Relaxed structures: NaAgIn2Te4

In NaAgIn2Te4, a fraction x of the In atoms was replaced by Ga. Every composition used one cell of 8 atoms with 2 of these sites, and the atoms and the lattice relaxed.

NaAgIn2Te4 (I-42m), relaxed in PBEsol (GPAW):
{"group": "I-42m", "cell": {"a": 6.378, "c": 13.708}, "sites": [["Ag", "2b", 0, 0, 0.5], ["In", "4d", 0, 0.5, 0.25], ["Na", "2a", 0, 0, 0], ["Te", "8i", 0.2356, 0.2356, 0.6283]]}

NaAgIn2Te4 (I-42m), relaxed in LDA (SIESTA):
{"group": "I-42m", "cell": {"a": 6.355, "c": 13.61}, "sites": [["Ag", "2b", 0, 0, 0.5], ["In", "4d", 0, 0.5, 0.25], ["Na", "2a", 0, 0, 0], ["Te", "8i", 0.2388, 0.2388, 0.6269]]}

NaAgInGaTe4 (I-4), relaxed in r2SCAN (VASP):
{"group": "I-4", "cell": {"a": 6.263, "c": 13.885}, "sites": [["Ag", "2b", 0, 0, 0.5], ["Ga", "2d", 0, 0.5, 0.75], ["In", "2c", 0, 0.5, 0.25], ["Na", "2a", 0, 0, 0], ["Te", "8g", 0.2263, 0.2522, 0.6338]]}

NaAgInGaTe4 (I-4), relaxed in HSE06 (VASP):
{"group": "I-4", "cell": {"a": 6.253, "c": 13.994}, "sites": [["Ag", "2b", 0, 0, 0.5], ["Ga", "2d", 0, 0.5, 0.75], ["In", "2c", 0, 0.5, 0.25], ["Na", "2a", 0, 0, 0], ["Te", "8g", 0.2268, 0.2516, 0.6351]]}

NaAgInGaTe4 (I-4), relaxed in LDA (SIESTA):
{"group": "I-4", "cell": {"a": 6.2, "c": 13.592}, "sites": [["Ag", "2b", 0, 0, 0.5], ["Ga", "2d", 0, 0.5, 0.75], ["In", "2c", 0, 0.5, 0.25], ["Na", "2a", 0, 0, 0], ["Te", "8g", 0.2271, 0.2521, 0.6314]]}

NaAgGa2Te4 (I-42m), relaxed in r2SCAN (VASP):
{"group": "I-42m", "cell": {"a": 6.08, "c": 13.936}, "sites": [["Ag", "2b", 0, 0, 0.5], ["Ga", "4d", 0, 0.5, 0.25], ["Na", "2a", 0, 0, 0], ["Te", "8i", 0.2407, 0.2407, 0.6381]]}

NaAgGa2Te4 (I-42m), relaxed in LDA (SIESTA):
{"group": "I-42m", "cell": {"a": 6.033, "c": 13.649}, "sites": [["Ag", "2b", 0, 0, 0.5], ["Ga", "4d", 0, 0.5, 0.25], ["Na", "2a", 0, 0, 0], ["Te", "8i", 0.2408, 0.2408, 0.6358]]}
